Crystal record: MnPtNi6 (Pmm2)

This crystal was derived from FePtNi6 (Pmm2; itself made from Ni3Fe by substitution) by replacing Fe by Mn.

The geometry is from PBEsol (420 eV cutoff) under symmetry constraints. Single-point runs followed with r2SCAN. Values from the machine-learned potential PET-OMat-S follow a separate relaxation.

Computing times, on virtual CPUs of a shared Intel Xeon (Granite Rapids) server
Method | k-points | One run
PBEsol | 9×7×8 | 90 s on 8 CPUs
r2SCAN | 9×7×8 | 3.1 min on 4 CPUs
PET-OMat-S | n/a | under 1 s on 1 CPU
One run is the wall time to compute the 8-atom cell from scratch, at fixed geometry with those k-points, plus any analysis of its bands, orbitals and charges, which differs between methods.

The density of states is a broadened average over interpolated bands, and can be 20% or more from the value at the Fermi level itself. The formation energy's elemental references include antiferromagnetic fcc Mn. Bulk MnPtNi6 was computed with parallel spins. At its relaxed geometry under PBEsol, one antiparallel start ends about 25 meV per magnetic atom higher, and no other order was tried.

Property | PBEsol | PET-OMat-S | r2SCAN
Formation energy (eV/atom) | −0.044 | −0.072 | n/a
Spin moment per atom (μB) | 0.92 | n/a | 1.06
Volume per atom (Å³) | 11.30 | 11.75 | n/a
Bulk modulus (GPa) | n/a | 178 | n/a
Density of states at E_F (states/eV per atom) | 1.38 | n/a | 1.08

It has no band gap in PBEsol, and the states at the Fermi level are mainly Ni d.

At 0 K, PET-OMat-S finds no imaginary vibration in a supercell of 64 atoms.

data_MnPtNi6
_symmetry_space_group_name_H-M 'Pmm2'
_symmetry_Int_Tables_number 25
_cell_length_a 4.093
_cell_length_b 5.041
_cell_length_c 4.38
_cell_angle_alpha 90
_cell_angle_beta 90
_cell_angle_gamma 90
loop_
_atom_site_label
_atom_site_fract_x
_atom_site_fract_y
_atom_site_fract_z
Mn1 0 0.5 0.8351
Ni1 0 0 0.8246
Ni2 0.5 0.5 0.1756
Ni3 0.5 0.2522 0.6625
Ni4 0 0.2539 0.339
Pt1 0.5 0 0.1618